Relaxed structures: SbBr3

Sheets with different numbers of (001) layers were taken from layered SbBr3, stacked as in the bulk. Each sheet stands free in vacuum, and its atoms and in-plane lattice relaxed.

SbBr3 (C2/m), relaxed in optB88-vdW (SIESTA):
{"group": "C2/m", "cell": {"a": 7.033, "b": 12.199, "c": 6.767, "beta": 109.92}, "sites": [["Br", "4i", 0.2497, 0, 0.2654], ["Br", "8j", 0.2484, 0.1672, 0.7397], ["Sb", "4g", 0, 0.1666, 0]]}

A sheet of SbBr3 (C2/m), 1 layer, relaxed in optB88-vdW (SIESTA):
8
Lattice="7.0355 0 0 -3.5178 6.0929 0 0 0 16.3251" pbc="T T F"
Br 5.899 0 6.484
Br 2.327 2.062 6.484
Br -1.19 4.031 6.484
Sb 0 2.031 8.163
Sb 3.518 4.062 8.163
Br 1.137 0 9.842
Br 4.708 2.062 9.842
Br 1.19 4.031 9.842

A sheet of SbBr3 (C2/m), 2 layers, relaxed in optB88-vdW (SIESTA):
16
Lattice="7.033 0 0 -3.5165 6.0947 0 0 0 22.7357" pbc="T T F"
Br 5.91 0 6.498
Br 2.331 2.067 6.509
Br -1.186 4.028 6.509
Sb -0.001 2.031 8.187
Sb 3.516 4.064 8.187
Br 4.688 2.033 9.843
Br 1.172 4.062 9.843
Br 1.157 0 9.867
Br 3.564 0 12.869
Br 0.033 2.033 12.893
Br 3.549 4.062 12.893
Sb 4.722 2.031 14.548
Sb 1.206 4.064 14.548
Br 5.844 0 16.237
Br 2.391 2.067 16.227
Br -1.126 4.028 16.227

A sheet of SbBr3 (C2/m), 4 layers, relaxed in PBE+D3(BJ) (GPAW):
32
Lattice="6.9838 0 0 -3.4919 6.0515 0 0 0 35.5569" pbc="T T F"
Br 5.899 0 6.493
Br 2.303 2.077 6.504
Br -1.189 3.975 6.504
Sb 0.003 2.016 8.152
Sb 3.494 4.036 8.152
Br 1.104 0 9.812
Br 4.679 2.055 9.782
Br 1.187 3.997 9.782
Br 3.597 0 12.911
Br 0.018 2.056 12.949
Br 3.51 3.995 12.949
Sb 4.69 2.015 14.574
Sb 1.198 4.036 14.574
Br 5.783 0 16.238
Br 2.378 2.056 16.199
Br -1.114 3.996 16.199
Br 1.299 0 19.319
Br 4.703 2.056 19.358
Br 1.211 3.996 19.358
Sb 2.391 2.015 20.983
Sb -1.1 4.036 20.983
Br 3.485 0 22.646
Br 0.079 2.056 22.608
Br 3.571 3.995 22.608
Br 5.978 0 25.745
Br 2.402 2.055 25.775
Br -1.09 3.997 25.775
Sb 0.095 2.016 27.405
Sb 3.587 4.036 27.405
Br 1.182 0 29.064
Br 4.778 2.077 29.053
Br 1.286 3.975 29.053

A sheet of SbBr3 (C2/m), 4 layers, relaxed in optB88-vdW (SIESTA):
32
Lattice="7.0314 0 0 -3.5157 6.0963 0 0 0 35.5569" pbc="T T F"
Br 5.914 0 6.531
Br 2.335 2.068 6.541
Br -1.18 4.028 6.541
Sb 0.005 2.031 8.221
Sb 3.52 4.065 8.221
Br 1.16 0 9.903
Br 4.692 2.034 9.876
Br 1.176 4.063 9.876
Br 3.577 0 12.903
Br 0.036 2.039 12.933
Br 3.552 4.057 12.933
Sb 4.722 2.032 14.592
Sb 1.206 4.065 14.592
Br 5.865 0 16.282
Br 2.376 2.039 16.25
Br -1.14 4.057 16.25
Br 1.265 0 19.275
Br 4.754 2.039 19.307
Br 1.238 4.057 19.307
Sb 2.408 2.032 20.965
Sb -1.108 4.065 20.965
Br 0.062 2.039 22.624
Br 3.578 4.057 22.624
Br 3.553 0 22.654
Br 5.97 0 25.654
Br 2.438 2.034 25.681
Br -1.078 4.063 25.681
Sb 0.094 2.031 27.336
Sb 3.609 4.065 27.336
Br 1.216 0 29.026
Br 4.794 2.068 29.016
Br 1.279 4.028 29.016
